Computed properties of Hf2AlSi2 (Immm)

The starting structure is a calculated one from the Alexandria database (agm002197629).

Method
The geometry is from r2SCAN (our DFT code, 500 eV cutoff) under symmetry constraints. Values from PBEsol (our DFT code) follow a separate relaxation.

Computing times, on virtual CPUs of a shared AMD EPYC server
Method | k-points | One run
r2SCAN (our DFT code) | 11×11×11 | 74 s on 1 CPU
PBEsol (our DFT code) | 11×11×11 | 48 s on 1 CPU
r2SCAN+SOC (our DFT code) | 11×11×11 | 83 s on 2 CPUs
MS-PBEl (VASP) | 11×11×11 | not given
HSE06 (our DFT code) | 9×9×9 | 41 s on 6 CPUs
HSEsol (our DFT code) | 9×9×9 | 35 s on 6 CPUs
One run is the wall time to compute the 5-atom cell from scratch, at fixed geometry with those k-points, plus any analysis of its bands, orbitals and charges, which differs between methods.

The plasma energy is the unscreened one, from the bands' slopes on the Fermi surface, which was sampled on a fine grid of its own, and not on the k-mesh. It is not the plasmon's energy, which is shifted by transitions between bands. Among metals that have been measured, Drude fits to optical data mostly come within 10% of such values for simple and noble metals. They are up to about 40% lower for transition metals and their compounds, and lower still for strongly correlated ones. The mean over directions is a root mean square. Spin-orbit coupling can matter with Hf: in tests on metals with 5d elements, it lowered the plasma energy by 5% typically and 17% at most. The resistivity is only the part that phonons cause in a perfect, ordered crystal, by the Boltzmann equation with harmonic phonons and no thermal expansion. In tests, half of 74 compounds measured 1.1 to 2 times r2SCAN's value, or 1.2 to 2.1 times PBEsol's, in part from their defects. A quarter measured more, carbides often several times as much, and a few about a third less than was computed. Spin-orbit coupling is left out, and can matter with Hf: in tests with Ta, W, Re, Ir and Pt, leaving it out put the resistivity 4 to 36% low. The mean over directions is the inverse of the mean conductivity, and is near a polycrystal's value.

Structure
{"space_group": "Immm (No. 71)", "abc_angstrom": [3.842, 5.567, 7.755], "angles": [90, 90, 90], "sites": [["Al", "2b", 0.5, 0, 0], ["Si", "4g", 0, 0.287, 0], ["Hf", "4i", 0, 0, 0.2909]]}

Properties
Formation energy (eV/atom): r2SCAN gives −0.675, PBEsol gives −0.702
Volume per atom (Å³): r2SCAN gives 16.59, PBEsol gives 16.41
Resistivity from phonons at 300 K (mean over directions), in μΩ cm: r2SCAN gives 22.5, PBEsol gives 22.0
Drude plasma energy (mean over directions), in eV: r2SCAN gives 4.44, PBEsol gives 4.36

It has no band gap in r2SCAN, and the states at the Fermi level are mainly Hf d. It has none in HSE06 or HSEsol either.

Stability
At 0 K, r2SCAN finds no imaginary vibration in a supercell of 320 atoms.